Relaxed structures: SnGeTe2

Sheets with different numbers of (001) layers were taken from layered SnGeTe2, stacked as in the bulk. Indices refer to the conventional cell of the ordered crystal (Pmc21). Each sheet stands free in vacuum, and its atoms and in-plane lattice relaxed.

SnGeTe2 (Pmc21), relaxed in r2SCAN+rVV10:
{"group": "Pmc2_1", "cell": {"a": 4.256, "b": 4.766, "c": 11.933}, "sites": [["Ge", "2a", 0, 0.143, 0.6247], ["Sn", "2b", 0.5, 0.3415, 0.386], ["Te", "2a", 0, 0.2377, 0.8501], ["Te", "2b", 0.5, 0.2371, 0.1391]]}

A sheet of SnGeTe2 (Pmc21), 1 layer, relaxed in r2SCAN+rVV10:
4
Lattice="4.3156 0 0 0 4.6306 0 0 0 16.131" pbc="T T F"
Te 2.158 3.431 6.494
Ge 0 0.647 6.722
Te 0 0.992 9.422
Sn 2.158 3.06 9.355

A sheet of SnGeTe2 (Pmc21), 1 layer, relaxed in rVV10:
4
Lattice="4.4238 0 0 0 4.6477 0 0 0 16.131" pbc="T T F"
Te 2.212 3.42 6.423
Ge 0 0.666 6.72
Sn 2.212 3.095 9.355
Te 0 0.978 9.495

A sheet of SnGeTe2 (Pmc21), 2 layers, relaxed in r2SCAN+rVV10 (doubtful: the cells may differ in a second way, such as a distortion that only some of them made, so their differences needn't come from the stated change):
8
Lattice="4.3221 0 0 0 4.525 0 0 0 22.2495" pbc="T T F"
Te 2.161 2.361 6.337
Ge 0 4.191 6.659
Sn 2.161 2.075 9.254
Te 0 4.476 9.42
Te 2.161 2.189 12.685
Ge 0 0.308 12.883
Te 0 0.028 15.636
Sn 2.161 2.471 15.586

A sheet of SnGeTe2 (Pmc21), 2 layers, relaxed in rVV10 (doubtful: the cells may differ in a second way, such as a distortion that only some of them made, so their differences needn't come from the stated change):
8
Lattice="4.4232 0 0 0 4.5773 0 0 0 22.2495" pbc="T T F"
Te 2.212 2.401 6.24
Ge 0 4.272 6.588
Sn 2.212 2.144 9.247
Te 0 4.538 9.432
Te 2.212 2.211 12.682
Ge 0 0.27 12.883
Te 0 0.016 15.729
Sn 2.212 2.457 15.659

A sheet of SnGeTe2 (Pmc21), 3 layers, relaxed in r2SCAN+rVV10:
12
Lattice="4.2746 0 0 0 4.7429 0 0 0 28.368" pbc="T T F"
Ge 0 0.661 6.746
Te 2.137 3.563 6.702
Te 0 1.073 9.432
Sn 2.137 3.12 9.597
Ge 0 4.018 12.63
Te 2.137 1.087 12.802
Te 0 3.555 15.336
Sn 2.137 1.539 15.698
Ge 0 0.709 18.682
Te 2.137 3.625 18.762
Te 0 1.154 21.387
Sn 2.137 3.193 21.628

A sheet of SnGeTe2 (Pmc21), 3 layers, relaxed in rVV10:
12
Lattice="4.4319 0 0 0 4.6683 0 0 0 28.368" pbc="T T F"
Te 2.216 3.259 6.326
Ge 0 0.466 6.542
Te 0 0.825 9.317
Sn 2.216 2.93 9.296
Te 2.216 1.385 12.665
Ge 0 4.184 12.701
Te 0 3.812 15.498
Sn 2.216 1.723 15.643
Te 2.216 3.466 18.876
Ge 0 0.673 18.968
Te 0 1.024 21.756
Sn 2.216 3.121 21.814
